Relaxed structures: MgCuAl2

Films of MgCuAl2 with (010) faces were cut to different thicknesses. Each has the bulk's composition, and bare surfaces. The in-plane lattice was held at the bulk's, and all atoms relaxed.

MgCuAl2 (Cmcm), relaxed in PBE+D3 (CP2K):
{"group": "Cmcm", "cell": {"a": 3.991, "b": 9.206, "c": 7.091}, "sites": [["Al", "8f", 0, 0.3557, 0.555], ["Cu", "4c", 0, 0.2214, 0.25], ["Mg", "4c", 0, 0.063, 0.75]]}

The (010) surface of MgCuAl2 (Cmcm), 4.6 Å film, relaxed in PBEsol (GPAW):
8
Lattice="7.0571 0 0 0 3.9874 0 0 0 16.4224" pbc="T T F"
Mg 5.293 0 6.534
Al 0.428 1.994 7.275
Al 3.101 1.994 7.275
Cu 1.764 0 8.04
Cu 5.293 1.994 8.382
Al 3.956 0 9.148
Al 6.629 0 9.148
Mg 1.764 1.994 9.888

The (010) surface of MgCuAl2 (Cmcm), 4.6 Å film, relaxed in PBE+D3 (CP2K):
8
Lattice="7.0924 0 0 0 3.9905 0 0 0 16.4224" pbc="T T F"
Mg 5.319 0 6.497
Al 0.427 1.995 7.236
Al 3.119 1.995 7.236
Cu 1.773 0 8.007
Cu 5.319 1.995 8.416
Al 3.974 0 9.186
Al 6.665 0 9.186
Mg 1.773 1.995 9.925

The (010) surface of MgCuAl2 (Cmcm), 9.2 Å film, relaxed in PBEsol (GPAW):
16
Lattice="7.0571 0 0 0 3.9874 0 0 0 21.0373" pbc="T T F"
Mg 5.293 0 6.587
Al 0.416 1.994 7.278
Al 3.113 1.994 7.278
Cu 1.764 0 7.908
Cu 5.293 1.994 8.449
Al 3.901 0 9.197
Al 6.684 0 9.197
Mg 1.764 1.994 9.941
Mg 5.293 1.994 11.096
Al 0.373 0 11.841
Al 3.156 0 11.841
Cu 1.764 1.994 12.588
Cu 5.293 0 13.129
Al 3.944 1.994 13.759
Al 6.641 1.994 13.759
Mg 1.764 0 14.45

The (010) surface of MgCuAl2 (Cmcm), 13.8 Å film, relaxed in PBEsol (GPAW):
24
Lattice="7.0571 0 0 0 3.9874 0 0 0 25.6522" pbc="T T F"
Mg 5.293 0 6.584
Al 0.415 1.994 7.297
Al 3.113 1.994 7.297
Cu 1.764 0 7.932
Cu 5.293 1.994 8.458
Al 3.91 0 9.19
Al 6.676 0 9.19
Mg 1.764 1.994 9.934
Mg 5.293 1.994 11.101
Al 0.382 0 11.859
Al 3.146 0 11.859
Cu 1.764 1.994 12.547
Cu 5.293 0 13.105
Al 3.911 1.994 13.793
Al 6.675 1.994 13.793
Mg 1.764 0 14.551
Mg 5.293 0 15.718
Al 0.381 1.994 16.462
Al 3.147 1.994 16.462
Cu 1.764 0 17.195
Cu 5.293 1.994 17.72
Al 3.944 0 18.355
Al 6.642 0 18.355
Mg 1.764 1.994 19.068
